Relaxed structures: Mn4C

Biaxial strain was applied to Mn4C in the (111) plane. Positive strain is tensile. The atoms and the rest of the lattice relaxed, so that the only stress is the imposed one.

Mn4C (Pm-3m), spin-polarized, relaxed in optB86b-vdW (VASP) (doubtful):
{"group": "Pm-3m", "cell": {"a": 3.751}, "sites": [["C", "1b", 0.5, 0.5, 0.5], ["Mn", "1a", 0, 0, 0], ["Mn", "3c", 0, 0.5, 0.5]]}

Mn4C (Pm-3m), -1% biaxial strain in the (111) plane, spin-polarized, relaxed in PBE (our DFT code) (doubtful):
{"group": "R-3m", "cell": {"a": 5.282, "c": 6.58}, "sites": [["C", "3b", 0, 0, 0.5], ["Mn", "3a", 0, 0, 0], ["Mn", "9e", 0, 0.5, 0]]}

Mn4C (Pm-3m), -1% biaxial strain in the (111) plane, spin-polarized, relaxed in optB86b-vdW (VASP) (doubtful):
{"group": "R-3m", "cell": {"a": 5.251, "c": 6.545}, "sites": [["C", "3b", 0, 0, 0.5], ["Mn", "3a", 0, 0, 0], ["Mn", "9e", 0, 0.5, 0]]}

Mn4C (Pm-3m), -2% biaxial strain in the (111) plane, spin-polarized, relaxed in PBE (our DFT code) (doubtful):
{"group": "R-3m", "cell": {"a": 5.228, "c": 6.627}, "sites": [["C", "3b", 0, 0, 0.5], ["Mn", "3a", 0, 0, 0], ["Mn", "9e", 0, 0.5, 0]]}

Mn4C (Pm-3m), -2% biaxial strain in the (111) plane, spin-polarized, relaxed in optB86b-vdW (VASP) (doubtful):
{"group": "R-3m", "cell": {"a": 5.198, "c": 6.596}, "sites": [["C", "3b", 0, 0, 0.5], ["Mn", "3a", 0, 0, 0], ["Mn", "9e", 0, 0.5, 0]]}

Mn4C (Pm-3m), -3% biaxial strain in the (111) plane, spin-polarized, relaxed in PBE (our DFT code) (doubtful):
{"group": "R-3m", "cell": {"a": 5.175, "c": 6.679}, "sites": [["C", "3b", 0, 0, 0.5], ["Mn", "3a", 0, 0, 0], ["Mn", "9e", 0, 0.5, 0]]}

Mn4C (Pm-3m), -3% biaxial strain in the (111) plane, spin-polarized, relaxed in optB86b-vdW (VASP) (doubtful):
{"group": "R-3m", "cell": {"a": 5.145, "c": 6.65}, "sites": [["C", "3b", 0, 0, 0.5], ["Mn", "3a", 0, 0, 0], ["Mn", "9e", 0, 0.5, 0]]}

Mn4C (Pm-3m), -3% biaxial strain in the (111) plane, other dimensions held, spin-polarized, relaxed in PBE (our DFT code) (doubtful):
{"group": "R-3m", "cell": {"a": 5.175, "c": 6.534}, "sites": [["C", "3b", 0, 0, 0.5], ["Mn", "3a", 0, 0, 0], ["Mn", "9e", 0, 0.5, 0]]}

Mn4C (Pm-3m), -3% biaxial strain in the (111) plane, other dimensions held, spin-polarized, relaxed in optB86b-vdW (VASP) (doubtful):
{"group": "R-3m", "cell": {"a": 5.145, "c": 6.496}, "sites": [["C", "3b", 0, 0, 0.5], ["Mn", "3a", 0, 0, 0], ["Mn", "9e", 0, 0.5, 0]]}
